Relaxed structures: Nb4W3Mo2

In Nb4W3Mo2, every W atom was replaced by Ti, V or Ta. Each began in the structure of Nb4W3Mo2, and the atoms and the lattice relaxed within its symmetry.

Nb4W3Mo2 (P-3m1), relaxed in HISS:
{"group": "P-3m1", "cell": {"a": 4.515, "c": 8.372}, "sites": [["Mo", "2d", "1/3", "2/3", 0.773], ["Nb", "2c", 0, 0, 0.3294], ["Nb", "2d", "1/3", "2/3", 0.1106], ["W", "1a", 0, 0, 0], ["W", "2d", "1/3", "2/3", 0.4529]]}

Nb4Ti3Mo2 (P-3m1), relaxed in r2SCAN+SOC:
{"group": "P-3m1", "cell": {"a": 4.618, "c": 8.288}, "sites": [["Mo", "2d", "1/3", "2/3", 0.7839], ["Nb", "2c", 0, 0, 0.3339], ["Nb", "2d", "1/3", "2/3", 0.1105], ["Ti", "1a", 0, 0, 0], ["Ti", "2d", "1/3", "2/3", 0.4608]]}

Nb4Ti3Mo2 (P-3m1), relaxed in HISS:
{"group": "P-3m1", "cell": {"a": 4.665, "c": 8.112}, "sites": [["Mo", "2d", "1/3", "2/3", 0.7897], ["Nb", "2c", 0, 0, 0.3339], ["Nb", "2d", "1/3", "2/3", 0.1084], ["Ti", "1a", 0, 0, 0], ["Ti", "2d", "1/3", "2/3", 0.4707]]}

Nb4V3Mo2 (P-3m1), relaxed in PBEsol:
{"group": "P-3m1", "cell": {"a": 4.466, "c": 8.084}, "sites": [["Mo", "2d", "1/3", "2/3", 0.7713], ["Nb", "2c", 0, 0, 0.3344], ["Nb", "2d", "1/3", "2/3", 0.1109], ["V", "1a", 0, 0, 0], ["V", "2d", "1/3", "2/3", 0.4566]]}

Nb4V3Mo2 (P-3m1), relaxed in r2SCAN+SOC:
{"group": "P-3m1", "cell": {"a": 4.508, "c": 8.134}, "sites": [["Mo", "2d", "1/3", "2/3", 0.771], ["Nb", "2c", 0, 0, 0.3341], ["Nb", "2d", "1/3", "2/3", 0.1109], ["V", "1a", 0, 0, 0], ["V", "2d", "1/3", "2/3", 0.4587]]}

Nb4V3Mo2 (P-3m1), relaxed in HISS:
{"group": "P-3m1", "cell": {"a": 4.499, "c": 8.048}, "sites": [["Mo", "2d", "1/3", "2/3", 0.769], ["Nb", "2c", 0, 0, 0.3316], ["Nb", "2d", "1/3", "2/3", 0.1116], ["V", "1a", 0, 0, 0], ["V", "2d", "1/3", "2/3", 0.4636]]}

Nb4Ta3Mo2 (P-3m1), relaxed in HISS:
{"group": "P-3m1", "cell": {"a": 4.682, "c": 8.209}, "sites": [["Mo", "2d", "1/3", "2/3", 0.7809], ["Nb", "2c", 0, 0, 0.3311], ["Nb", "2d", "1/3", "2/3", 0.1094], ["Ta", "1a", 0, 0, 0], ["Ta", "2d", "1/3", "2/3", 0.4565]]}

Nb4Ta3Mo2 (P-3m1), held on the lattice of Nb4W3Mo2, relaxed in HISS:
{"group": "P-3m1", "cell": {"a": 4.515, "c": 8.372}, "sites": [["Mo", "2d", "1/3", "2/3", 0.7777], ["Nb", "2c", 0, 0, 0.3311], ["Nb", "2d", "1/3", "2/3", 0.1124], ["Ta", "1a", 0, 0, 0], ["Ta", "2d", "1/3", "2/3", 0.451]]}
